Relaxed structures: GaAl4N5

The amount of C in GaAl4N5 was varied, by putting it in place of one N atom (next to 2 Al and 2 Ga) in cells of 20 and 10 atoms. In each cell the atoms and the lattice relaxed.

C substituting for N (next to 2 Al and 2 Ga) in GaAl4N5 (Imm2), 10% C, spin-polarized, relaxed in PBEsol (VASP):
20
Lattice="-3.0839 0 -4.4699 -3.0906 0 4.4746 1.5419 7.8318 2.2349" pbc="T T T"
Al -1.544 1.639 -2.22
Al -1.537 4.695 -2.218
N -3.093 1.642 -1.133
N -3.088 4.698 -1.12
Ga -3.1 0 -0.067
Al 0.005 3.137 0.017
Al -3.095 3.155 0.011
Al -3.088 6.234 -0.007
Al -0.002 6.193 0.015
N -1.546 3.134 1.115
N -4.63 3.173 1.126
N -1.551 6.19 1.102
C -4.623 0 1.201
N -1.542 0 1.175
Al -1.546 1.598 2.228
Al -1.553 4.676 2.246
N -3.081 1.629 3.342
N -3.088 4.658 3.361
Ga -3.081 0 4.412
N -1.539 6.203 5.577

C substituting for N (next to 2 Al and 2 Ga) in GaAl4N5 (Imm2), 20% C, spin-polarized, relaxed in PBEsol (VASP):
10
Lattice="-3.0776 0 0 0 0 -4.507 -1.5388 -7.8998 -2.2535" pbc="T T T"
N -3.078 -4.698 -5.632
Al -3.078 -6.233 -4.505
Al -3.078 -3.174 -4.49
N -1.539 -6.236 -3.394
N -1.539 -3.201 -3.379
C -1.539 0 -3.287
Al -1.539 -1.666 -2.251
Al -1.539 -4.726 -2.236
N -3.078 -1.663 -1.141
Ga 0 0 -0.106
